Crystal record: La6NbO12 (R-3)

The starting structure is a calculated one from the Alexandria database (agm006090427).

We optimised the atoms and lattice with plane-wave r2SCAN in our DFT code, keeping the symmetry. We then ran the hybrid HSE06 (our DFT code) on the result. For comparison we relaxed it with PBEsol (our DFT code) and the machine-learned potential MACE-MPA-0.

Computing times, on virtual CPUs of a shared AMD EPYC server
Method | k-points | One run
r2SCAN (our DFT code) | 5×5×5 | 1.8 min on 1 CPU
r2SCAN (VASP) | 5×5×5 | not given
PBEsol (our DFT code) | 5×5×5 | 52 s on 1 CPU
r2SCAN+D3(BJ)-ATM (our DFT code) | 5×5×5 | 76 s on 1 CPU
HSE06 (our DFT code) | 5×5×5 | 2.7 min on 8 CPUs
MACE-MPA-0 | n/a | under 1 s on 1 CPU
One run is the wall time to compute the 19-atom cell from scratch, at fixed geometry with those k-points, plus any analysis of its bands, orbitals and charges, which differs between methods.

HSE06 tends to make a metal's bands too wide and its moments too large, so a GGA is often nearer to measurement. The density of states is a broadened average over interpolated bands, and can be 20% or more from the value at the Fermi level itself.

data_La6NbO12
_symmetry_space_group_name_H-M 'R-3'
_symmetry_Int_Tables_number 148
_cell_length_a 10.331
_cell_length_b 10.331
_cell_length_c 9.92
_cell_angle_alpha 90
_cell_angle_beta 90
_cell_angle_gamma 120
loop_
_atom_site_label
_atom_site_fract_x
_atom_site_fract_y
_atom_site_fract_z
O1 0.1058 0.4778 0.0711
O2 0.1837 0.1429 0.1064
Nb1 0 0 0
La1 0.2815 0.407 0.0139

Property | r2SCAN | HSE06 | PBEsol | MACE-MPA-0
Formation energy (eV/atom) | −3.485 | n/a | −3.284 | −3.443
Volume per atom (Å³) | 16.09 | n/a | 15.68 | 16.29
Bulk modulus (GPa) | n/a | n/a | 134 | 109
Density of states within 0.4 eV of E_F (states/eV per atom) | 0.86 | 0.71 | 0.84 | n/a
Shear modulus (GPa) | n/a | n/a | 52 | 41
Debye temperature from elasticity (K) | n/a | n/a | 383 | 346
Highest phonon at Γ (cm⁻¹) | n/a | n/a | 665 | 657

It has no band gap in r2SCAN, and the states at the Fermi level are mainly O p. It has none in HSE06 either.

At 0 K, PBEsol finds no imaginary vibration at the zone centre.